Hexagonal TaSnC2 from first principles

This crystal was derived from VSiC2 (P63mc; itself made from SiC by substitution) by replacing V by Ta, then replacing Si by Sn.

VASP relaxed the cell in PBEsol, with PBE PAW potentials (C, Sn_d, Ta_pv), a 520 eV cutoff, Gaussian smearing of 0.1 eV. A copy was also relaxed with the machine-learned potential PET-MAD-S 1.6.

Computing times, on virtual CPUs of a shared server
Method | k-points | One run
PBEsol (VASP) | 12×12×3 | 2.6 min on 1 CPU
SCAN (VASP) | 12×12×3 | 2.9 min on 4 CPUs
PET-MAD-S 1.6 | n/a | under 1 s on 1 CPU
One run is the wall time to compute the 8-atom cell from scratch, at fixed geometry with those k-points, plus any analysis of its bands, orbitals and charges, which differs between methods.

The density of states is a broadened average over interpolated bands, and can be 20% or more from the value at the Fermi level itself. The formation energy's elemental references include diamond-cubic C.

The crystal is hexagonal (P63mc). Its primitive cell in fractional coordinates:
a, b, c = 3.447, 3.447, 11.744 Å; α, β, γ = 90°, 90°, 120°
C 0.6667 0.3333 0.2575
C 0.3333 0.6667 0.7575
C 0 0 0.4914
C 0 0 0.9914
Sn 0.6667 0.3333 0.0606
Sn 0.3333 0.6667 0.5606
Ta 0 0 0.3146
Ta 0 0 0.8146

Formation energy (eV/atom): PBEsol gives 0.533, PET-MAD-S 1.6 gives 0.365
Volume per atom (Å³): PBEsol gives 15.10, PET-MAD-S 1.6 gives 15.11
Bulk modulus (GPa): PET-MAD-S 1.6 gives 172
Density of states within 0.4 eV of E_F (states/eV per atom): PBEsol gives 0.31

It has no band gap in PBEsol, and the states at the Fermi level are mainly Ta d.

At 0 K, PET-MAD-S 1.6 finds no imaginary vibration in a supercell of 32 atoms. In PBEsol it is unstable against its elements.